Relaxed structures: K2VBr6

Films of K2VBr6 with (111) faces were cut to different thicknesses. Each has the bulk's composition, and bare surfaces. Indices refer to the conventional cell of the ordered crystal (Fm-3m). The in-plane lattice was held at the bulk's, and all atoms relaxed.

K2VBr6 (Fm-3m), spin-polarized, relaxed in r2SCAN+D3(BJ)-ATM:
{"group": "Fm-3m", "cell": {"a": 10.215}, "sites": [["Br", "24e", 0, 0, 0.2423], ["K", "8c", 0.25, 0.25, 0.25], ["V", "4a", 0, 0, 0]]}

The (111) surface of K2VBr6 (Fm-3m), 5.9 Å film, spin-polarized, relaxed in r2SCAN:
9
Lattice="7.2951 0 0 -3.6475 6.3177 0 0 0 15.9312" pbc="T T F"
Br -1.752 3.2 6.518
Br 1.752 3.2 6.518
Br 0 6.235 6.518
K 0 0 6.835
V 0 4.212 7.966
K 3.648 2.106 9.096
Br 0 2.188 9.413
Br -1.752 5.224 9.413
Br 1.752 5.224 9.413

The (111) surface of K2VBr6 (Fm-3m), 5.9 Å film, spin-polarized, relaxed in PBEsol:
9
Lattice="7.1851 0 0 -3.5926 6.2225 0 0 0 15.9312" pbc="T T F"
Br -1.735 3.147 6.529
Br 1.735 3.147 6.529
Br 0 6.152 6.529
K 0 0 6.844
V 0 4.148 7.966
K 3.593 2.074 9.088
Br 0 2.145 9.403
Br -1.735 5.15 9.403
Br 1.735 5.15 9.403

The (111) surface of K2VBr6 (Fm-3m), 5.9 Å film, spin-polarized, relaxed in r2SCAN+D3(BJ)-ATM:
9
Lattice="7.2263 0 0 -3.6132 6.2582 0 0 0 15.9312" pbc="T T F"
Br -1.748 3.163 6.517
Br 1.748 3.163 6.517
Br 0 6.191 6.517
K 0 0 6.816
V 0 4.172 7.966
K 3.613 2.086 9.115
Br 0 2.153 9.414
Br -1.748 5.182 9.414
Br 1.748 5.182 9.414

The (111) surface of K2VBr6 (Fm-3m), 11.7 Å film, spin-polarized, relaxed in r2SCAN:
18
Lattice="7.2951 0 0 -3.6475 6.3177 0 0 0 21.7937" pbc="T T F"
Br -1.767 3.192 6.45
Br 1.767 3.192 6.45
Br 0 6.252 6.45
K 0 0 6.79
V 0 4.212 7.826
Br 0 2.202 9.33
Br -1.74 5.217 9.33
Br 1.74 5.217 9.33
K 3.648 2.106 9.435
K 0 4.212 12.358
Br 1.907 1.101 12.464
Br 5.388 1.101 12.464
Br 3.648 4.115 12.464
V 3.648 2.106 13.968
K 0 0 15.004
Br 3.648 0.065 15.343
Br 1.88 3.126 15.343
Br 5.415 3.126 15.343

The (111) surface of K2VBr6 (Fm-3m), 11.7 Å film, spin-polarized, relaxed in PBEsol:
18
Lattice="7.1851 0 0 -3.5926 6.2225 0 0 0 21.7937" pbc="T T F"
Br -1.749 3.139 6.515
Br 1.749 3.139 6.515
Br 0 6.168 6.515
K 0 0 6.832
V 0 4.148 7.896
K 3.593 2.074 9.413
Br 0 2.156 9.372
Br -1.726 5.145 9.372
Br 1.726 5.145 9.372
Br 1.867 1.078 12.422
Br 5.318 1.078 12.422
K 0 4.148 12.38
Br 3.593 4.067 12.422
V 3.593 2.074 13.898
K 0 0 14.962
Br 3.593 0.055 15.279
Br 1.844 3.084 15.279
Br 5.341 3.084 15.279

The (111) surface of K2VBr6 (Fm-3m), 11.7 Å film, spin-polarized, relaxed in r2SCAN+D3(BJ)-ATM:
18
Lattice="7.2263 0 0 -3.6132 6.2582 0 0 0 21.7937" pbc="T T F"
Br -1.763 3.154 6.478
Br 1.763 3.154 6.478
Br 0 6.208 6.478
K 0 0 6.799
V 0 4.172 7.859
K 3.613 2.086 9.444
Br 0 2.167 9.356
Br -1.737 5.175 9.356
Br 1.737 5.175 9.356
K 0 4.172 12.35
Br 1.876 1.083 12.437
Br 5.35 1.083 12.437
Br 3.613 4.092 12.437
V 3.613 2.086 13.934
K 0 0 14.995
Br 3.613 0.051 15.315
Br 1.85 3.104 15.315
Br 5.376 3.104 15.315

The (111) surface of K2VBr6 (Fm-3m), 17.6 Å film, spin-polarized, relaxed in r2SCAN:
27
Lattice="7.2951 0 0 -3.6475 6.3177 0 0 0 27.6561" pbc="T T F"
Br -1.767 3.191 6.393
Br 1.767 3.191 6.393
Br 0 6.253 6.393
K 0 0 6.731
V 0 4.212 7.77
Br 0 2.202 9.274
Br -1.741 5.217 9.274
Br 1.741 5.217 9.274
K 3.648 2.106 9.351
K 0 4.212 12.307
Br 1.893 1.093 12.398
Br 5.402 1.093 12.398
Br 3.648 4.132 12.398
V 3.648 2.106 13.828
K 0 0 15.349
Br 3.648 0.08 15.259
Br 1.893 3.119 15.259
Br 5.402 3.119 15.259
K 3.648 2.106 18.305
Br 0 2.01 18.382
Br -1.907 5.313 18.382
Br 1.907 5.313 18.382
V 0 0 19.886
K 0 4.212 20.925
Br 1.767 1.02 21.263
Br 5.528 1.02 21.263
Br 3.648 4.277 21.263

The (111) surface of K2VBr6 (Fm-3m), 17.6 Å film, spin-polarized, relaxed in PBEsol:
27
Lattice="7.1851 0 0 -3.5926 6.2225 0 0 0 27.6561" pbc="T T F"
Br -1.748 3.139 6.513
Br 1.748 3.139 6.513
Br 0 6.167 6.513
K 0 0 6.825
V 0 4.148 7.896
K 3.593 2.074 9.403
Br 0 2.155 9.37
Br -1.727 5.145 9.37
Br 1.727 5.145 9.37
Br 1.854 1.07 12.408
Br 5.332 1.07 12.408
K 0 4.148 12.359
Br 3.593 4.082 12.408
V 3.593 2.074 13.828
Br 3.593 0.066 15.248
Br 1.854 3.078 15.248
Br 5.332 3.078 15.248
K 0 0 15.297
Br 0 1.994 18.286
K 3.593 2.074 18.253
Br -1.866 5.226 18.286
Br 1.866 5.226 18.286
V 0 0 19.76
K 0 4.148 20.831
Br 1.748 1.009 21.143
Br 5.437 1.009 21.143
Br 3.593 4.204 21.143

The (111) surface of K2VBr6 (Fm-3m), 17.6 Å film, spin-polarized, relaxed in r2SCAN+D3(BJ)-ATM:
27
Lattice="7.2263 0 0 -3.6132 6.2582 0 0 0 27.6561" pbc="T T F"
Br -1.763 3.154 6.447
Br 1.763 3.154 6.447
Br 0 6.208 6.447
K 0 0 6.765
V 0 4.172 7.829
Br 0 2.166 9.326
Br -1.737 5.175 9.326
Br 1.737 5.175 9.326
K 3.613 2.086 9.396
K 0 4.172 12.33
Br 1.861 1.075 12.4
Br 5.365 1.075 12.4
Br 3.613 4.109 12.4
V 3.613 2.086 13.828
K 0 0 15.326
Br 3.613 0.063 15.256
Br 1.861 3.097 15.256
Br 5.365 3.097 15.256
Br 0 2.006 18.33
K 3.613 2.086 18.26
Br -1.876 5.255 18.33
Br 1.876 5.255 18.33
V 0 0 19.827
K 0 4.172 20.891
Br 1.763 1.018 21.209
Br 5.463 1.018 21.209
Br 3.613 4.222 21.209
